Orthorhombic TaPd6Cu5 from first principles

The starting structure is a calculated one from the Alexandria database (agm003676689).

How was it computed?
We optimised the atoms and lattice with plane-wave r2SCAN in our DFT code, keeping the symmetry. We then ran the hybrid HSE06 (our DFT code) on the result. For comparison we relaxed it with PBEsol (our DFT code) and the machine-learned potential PET-OMAD-S.

Computing times, on virtual CPUs of a shared AMD EPYC server
Method | k-points | One run
r2SCAN (our DFT code) | 9×9×5 | 2.4 min on 1 CPU
r2SCAN (VASP) | 9×9×5 | not given
PBEsol (our DFT code) | 9×9×5 | 86 s on 1 CPU
r2SCAN+SOC (our DFT code) | 9×9×5 | 1.9 min on 4 CPUs
HSE06 (our DFT code) | 9×9×5 | 89 s on 16 CPUs
PET-OMAD-S | n/a | under 1 s on 1 CPU
One run is the wall time to compute the 12-atom cell from scratch, at fixed geometry with those k-points, plus any analysis of its bands, orbitals and charges, which differs between methods.

HSE06 tends to make a metal's bands too wide and its moments too large, so a GGA is often nearer to measurement. The density of states is a broadened average over interpolated bands, and can be 20% or more from the value at the Fermi level itself.

Where are the atoms?
The crystal is orthorhombic (Cmmm). Its primitive cell in fractional coordinates:
a, b, c = 6.256, 6.256, 6.975 Å; α, β, γ = 90°, 90°, 142.93°
Cu 0 0 0.5
Cu 0.6685 0.3315 0
Cu 0.3315 0.6685 0
Cu 0.6649 0.3351 0.5
Cu 0.3351 0.6649 0.5
Pd 0.5 0.5 0.2506
Pd 0.5 0.5 0.7494
Pd 0.8333 0.1667 0.2519
Pd 0.1667 0.8333 0.7481
Pd 0.1667 0.8333 0.2519
Pd 0.8333 0.1667 0.7481
Ta 0 0 0

What does the calculation predict?
Formation energy (eV/atom): r2SCAN gives −0.245, PBEsol gives −0.243, PET-OMAD-S gives −0.255
Volume per atom (Å³): r2SCAN gives 13.71, PBEsol gives 13.47, PET-OMAD-S gives 13.48
Bulk modulus (GPa): PBEsol gives 194, PET-OMAD-S gives 177
Density of states within 0.4 eV of E_F (states/eV per atom): r2SCAN gives 0.33, HSE06 gives 0.25, PBEsol gives 0.36
Shear modulus (GPa): PBEsol gives 68, PET-OMAD-S gives 66
Debye temperature from elasticity (K): PBEsol gives 338, PET-OMAD-S gives 335

It has no band gap in r2SCAN. It has none in HSE06 either. The force field EAM has no result, as it relaxes the parent to another structure.

What is known of its stability?
At 0 K, PBEsol finds no imaginary vibration at the zone centre.